Crystal record: Tl2ClBr (P4mm)

Tl2ClBr was derived from Cs2ClBr (P4mm; itself made from CsCl by substitution) by replacing Cs by Tl.

Structure relaxed by PBE in the program Quantum ESPRESSO. Also run on that structure: the hybrid HSEsol (VASP). Relaxed separately: the machine-learned potential PET-MAD-S 1.6.

Computing times, on virtual CPUs of a shared server
Method | k-points | One run
PBE (Quantum ESPRESSO) | 6×6×1 | 2.7 min on 6 CPUs
rSCAN (GPAW) | 6×6×1 | not given
HSEsol (VASP) | 3×3×1 | not given
PET-MAD-S 1.6 | n/a | under 1 s on 1 CPU
One run is the wall time to compute the 12-atom cell from scratch, at fixed geometry with those k-points, plus any analysis of its bands, orbitals and charges, which differs between methods.

A machine-learned potential finds that this structure, once disturbed, distorts and gains at least 40 meV per atom. Spin-orbit coupling is left out of the properties listed below, though the crystal holds Tl. The formation energy's elemental references include the Br2 molecule.

Tetragonal, P4mm (No. 99), with a = 3.969 Å, c = 23.810 Å
Cl 1b (1/2, 1/2, 0.4185), 1b (1/2, 1/2, 0.7519), 1b (1/2, 1/2, 0.9132)
Br 1b (1/2, 1/2, 0.0796), 1b (1/2, 1/2, 0.2518), 1b (1/2, 1/2, 0.5852)
Tl 1a (0, 0, 0.9933), 1a (0, 0, 0.1656), 1a (0, 0, 0.3380), 1a (0, 0, 0.4988), 1a (0, 0, 0.6715), 1a (0, 0, 0.8325)

At 0 K, local-orbital LDA in the program SIESTA finds no imaginary vibration at the zone centre, though PET-MAD-S 1.6 finds a vibration that is very soft or unstable.

Property | PBE | HSEsol | PET-MAD-S 1.6
Band gap (eV) | 2.05 | 2.66 | n/a
Formation energy (eV/atom) | −0.956 | n/a | −1.140
Volume per atom (Å³) | 31.26 | n/a | 30.22
Harmonic-mean hole mass (m_e) | 0.46 | n/a | n/a

In PBE the gap is direct; the valence edge is mainly Br p and Tl s; the conduction edge is mainly Tl p. Local-orbital LDA in the program SIESTA disagrees on the volume per atom, giving 26.47 Å³.